Relaxed structures: Ga2Al3As4Sb

Biaxial strain was applied to Ga2Al3As4Sb in the (10-10) plane. Positive strain is tensile. Indices refer to the conventional cell of the ordered crystal (R3m). The atoms and the rest of the lattice relaxed, so that the only stress is the imposed one.

Ga2Al3As4Sb (R3m), +1.2% biaxial strain in the (10-10) plane, relaxed in PBE (VASP):
{"group": "Cm", "cell": {"a": 7.103, "b": 4.18, "c": 17.229, "beta": 97.58}, "sites": [["Al", "2a", 0.0051, 0, 0.0113], ["Al", "2a", 0.0971, 0.5, 0.7901], ["Al", "2a", 0.4023, 0, 0.205], ["As", "2a", 0.0519, 0, 0.1578], ["As", "2a", 0.2469, 0, 0.743], ["As", "2a", 0.3483, 0.5, 0.5471], ["As", "2a", 0.4501, 0, 0.3516], ["Ga", "2a", 0.1988, 0, 0.5953], ["Ga", "2a", 0.3007, 0.5, 0.4001], ["Sb", "2a", 0.1489, 0.5, 0.9487]]}

Ga2Al3As4Sb (R3m), +2.4% biaxial strain in the (10-10) plane, relaxed in PBE (VASP):
{"group": "Cm", "cell": {"a": 7.055, "b": 4.229, "c": 17.415, "beta": 97.13}, "sites": [["Al", "2a", 0.0971, 0.5, 0.7947], ["Al", "2a", 0.4025, 0, 0.2097], ["Al", "2a", 0.4935, 0.5, 0.9884], ["As", "2a", 0.0504, 0.5, 0.6487], ["As", "2a", 0.1524, 0, 0.4532], ["As", "2a", 0.2541, 0.5, 0.2572], ["As", "2a", 0.4488, 0.5, 0.8425], ["Ga", "2a", 0.1987, 0, 0.5998], ["Ga", "2a", 0.3008, 0.5, 0.4046], ["Sb", "2a", 0.3518, 0, 0.0513]]}

Ga2Al3As4Sb (R3m), +3.6% biaxial strain in the (10-10) plane, relaxed in PBE (VASP):
{"group": "Cm", "cell": {"a": 7.01, "b": 4.279, "c": 17.602, "beta": 96.7}, "sites": [["Al", "2a", 0.0963, 0.5, 0.7945], ["Al", "2a", 0.4023, 0, 0.2096], ["Al", "2a", 0.4922, 0.5, 0.9881], ["As", "2a", 0.0508, 0.5, 0.6489], ["As", "2a", 0.1531, 0, 0.4534], ["As", "2a", 0.255, 0.5, 0.2574], ["As", "2a", 0.4493, 0.5, 0.8427], ["Ga", "2a", 0.1981, 0, 0.5997], ["Ga", "2a", 0.3004, 0.5, 0.4045], ["Sb", "2a", 0.3525, 0, 0.0512]]}

Ga2Al3As4Sb (R3m), +3.6% biaxial strain in the (10-10) plane, other dimensions held, relaxed in PBE (VASP):
{"group": "Cm", "cell": {"a": 7.153, "b": 4.279, "c": 17.646, "beta": 97.77}, "sites": [["Al", "2a", 0.0972, 0.5, 0.7949], ["Al", "2a", 0.4018, 0, 0.2095], ["Al", "2a", 0.4936, 0.5, 0.9886], ["As", "2a", 0.0508, 0.5, 0.6489], ["As", "2a", 0.1523, 0, 0.4532], ["As", "2a", 0.2534, 0.5, 0.257], ["As", "2a", 0.449, 0.5, 0.8427], ["Ga", "2a", 0.1991, 0, 0.6], ["Ga", "2a", 0.3006, 0.5, 0.4045], ["Sb", "2a", 0.3522, 0, 0.0506]]}
